Relaxed structures: KNbO3

Shear strain was applied to KNbO3 between [001] and [010]. The strain is the decrease of the right angle between them, in hundredths of a radian. Only the atoms relaxed in the strained cells.

KNbO3 (Amm2), +1.5% shear strain between [001] and [010], relaxed in PBE (VASP):
{"group": "Pm", "cell": {"a": 4.075, "b": 3.984, "c": 4.136, "beta": 90.34}, "sites": [["K", "1b", 0.512, 0.5, 0.4917], ["Nb", "1a", 0.9976, 0, 0.0086], ["O", "1a", 0.0264, 0, 0.4578], ["O", "1a", 0.5368, 0, 0.9701], ["O", "1b", 0.0353, 0.5, 0.9638]]}

KNbO3 (Amm2), +3% shear strain between [001] and [010], relaxed in PBE (VASP):
{"group": "Pm", "cell": {"a": 4.044, "b": 3.984, "c": 4.167, "beta": 90.34}, "sites": [["K", "1b", 0.5138, 0.5, 0.4937], ["Nb", "1a", 0.0013, 0, 0.0113], ["O", "1a", 0.0249, 0, 0.4552], ["O", "1a", 0.5339, 0, 0.9681], ["O", "1b", 0.0341, 0.5, 0.9637]]}

KNbO3 (Amm2), +4.5% shear strain between [001] and [010], relaxed in PBE (VASP):
{"group": "Pm", "cell": {"a": 4.013, "b": 3.984, "c": 4.198, "beta": 90.34}, "sites": [["K", "1b", 0.5158, 0.5, 0.4957], ["Nb", "1a", 0.0058, 0, 0.0138], ["O", "1a", 0.0236, 0, 0.4527], ["O", "1a", 0.5307, 0, 0.9658], ["O", "1b", 0.0321, 0.5, 0.964]]}
